Relaxed structures: Bi2Sb2Se3Te3

In Bi2Sb2Se3Te3, a fraction x of the Sb atoms was replaced by As. Every composition used one cell of 20 atoms with 4 of these sites, and the atoms and the lattice relaxed.

Bi2SbAsSe3Te3 (Pm), relaxed in PBE+D3(BJ) (VASP):
{"group": "Pm", "cell": {"a": 7.196, "b": 4.151, "c": 19.334, "beta": 97.17}, "sites": [["As", "1a", 0.3052, 0, 0.8968], ["As", "1a", 0.8075, 0, 0.4079], ["Bi", "1a", 0.196, 0, 0.5966], ["Bi", "1a", 0.6918, 0, 0.085], ["Bi", "1b", 0.198, 0.5, 0.0906], ["Bi", "1b", 0.7012, 0.5, 0.602], ["Sb", "1b", 0.3033, 0.5, 0.4151], ["Sb", "1b", 0.8008, 0.5, 0.9038], ["Se", "1a", 0.005, 0, 0.9929], ["Se", "1a", 0.5083, 0, 0.5037], ["Se", "1a", 0.8979, 0, 0.6848], ["Se", "1b", 0.3892, 0.5, 0.6798], ["Se", "1b", 0.4876, 0.5, 0.9883], ["Se", "1b", 0.9907, 0.5, 0.4997], ["Te", "1a", 0.0947, 0, 0.3246], ["Te", "1a", 0.3991, 0, 0.1878], ["Te", "1a", 0.5925, 0, 0.8138], ["Te", "1b", 0.1195, 0.5, 0.8168], ["Te", "1b", 0.6218, 0.5, 0.3277], ["Te", "1b", 0.8899, 0.5, 0.1823]]}

Bi2As2Se3Te3 (Cm), relaxed in PBE+D3(BJ) (VASP):
{"group": "Cm", "cell": {"a": 7.088, "b": 4.089, "c": 19.123, "beta": 97.1}, "sites": [["As", "2a", 0.3018, 0, 0.8996], ["As", "2a", 0.3051, 0.5, 0.4114], ["Bi", "2a", 0.1939, 0.5, 0.0859], ["Bi", "2a", 0.1984, 0, 0.598], ["Se", "2a", 0.3945, 0.5, 0.6845], ["Se", "2a", 0.4955, 0.5, 0.9869], ["Se", "2a", 0.4993, 0, 0.4987], ["Te", "2a", 0.1068, 0.5, 0.8188], ["Te", "2a", 0.11, 0, 0.33], ["Te", "2a", 0.3947, 0, 0.1863]]}
